Ba2CuFe2P4 (Ibam)

The starting structure is that of Ba2Cu3P4 (Ibam), with the Cu on one of its sites replaced by Fe.

VASP relaxed the atoms and the lattice in PBE, with PBE PAW potentials (P, Fe_pv, Cu, Ba_sv_GW), a 520 eV cutoff, Gaussian smearing of 0.1 eV and 5×5×5 k-points along the computed cell's own vectors. The spins are collinear and spin–orbit coupling is left out, so no moment has an orbital part. An atom's moment is the part within a sphere round it, so the atoms' moments needn't add up to the cell's. In a test, such moments on V to Ni lay typically 0.2 to 0.4 μB from measured ordered moments. In a test, a search of spin orders like the one below ended with antiparallel spins for three in four known antiferromagnets, and with parallel ones for seven in eight ferromagnets.

Computing times, on virtual CPUs of a shared Intel Xeon server
Method | k-points | Work | Runs | Total CPU time
PBE (VASP) | 5×5×5 | 1 cell of 18 atoms, relaxed | 13 | 22 h
A total includes any relaxation, mostly from another method's geometry, and further runs for band edges, spin states, other properties or references, whose cells and meshes can differ.

The atoms moved far, or the cell changed much in shape, as it relaxed. So its bonds may not be those of the starting structure. The PBE formation energy is against the pure elements, each relaxed by the same method, and has no fitted corrections. In a test on known compounds, such values lay typically 0.05 eV per atom from measured enthalpies, and over 0.18 in one case of ten. It doesn't show whether the crystal is stable against other compounds.

The crystal is orthorhombic (Ibam). Its 18-atom cell in POSCAR format:
Ba2CuFe2P4
1.0
-5.7775 6.0313 2.746
5.7775 -6.0313 2.746
5.7775 6.0313 -2.746
P Fe Cu Ba
8 4 2 4
Direct
0.879 0.3896 0.2686
0.121 0.6104 0.7314
0.621 0.8896 0.5107
0.379 0.1104 0.4893
0.6674 0.59 0.2573
0.3326 0.41 0.7427
0.1674 0.91 0.0774
0.8326 0.09 0.9226
0.9726 0.25 0.7226
0.5274 0.25 0.2774
0.4726 0.75 0.7226
0.0274 0.75 0.2774
0.25 0.75 0.5
0.75 0.25 0.5
0.1166 0.2262 0.3428
0.8834 0.7738 0.6572
0.3834 0.7262 0.1095
0.6166 0.2738 0.8905

Spin moments in μB, in the same order of atoms:
PBE: 0.00 0.00 0.00 0.00 0.00 0.00 0.00 0.00 1.46 −1.46 −1.46 1.46 0.00 0.00 0.00 0.00 0.00 0.00

Property | Method and value
Net spin moment of the 18-atom cell | PBE gives 0.00 μB
Formation energy | PBE gives −0.700 eV/atom
Volume | PBE gives 21.26 Å³ per atom

In PBE the state given has antiparallel spins that cancel, and no gap or one of under 0.1 eV. Its spins started with sizes of 3 μB on Fe. The crystal was first relaxed from a start with parallel spins, and two other patterns of signs were then tried at that geometry. The lower lay 24 meV per atom of Fe below the first state, so it was relaxed in its turn and is the one given. The first had no atom with a moment of 0.1 μB or more, with a net moment of 0.00 μB for this cell. An order that wasn't tried may lie lower. The relaxation kept the symmetry of the atoms and their starting spins. Any distortions of under 0.02 Å were then averaged out.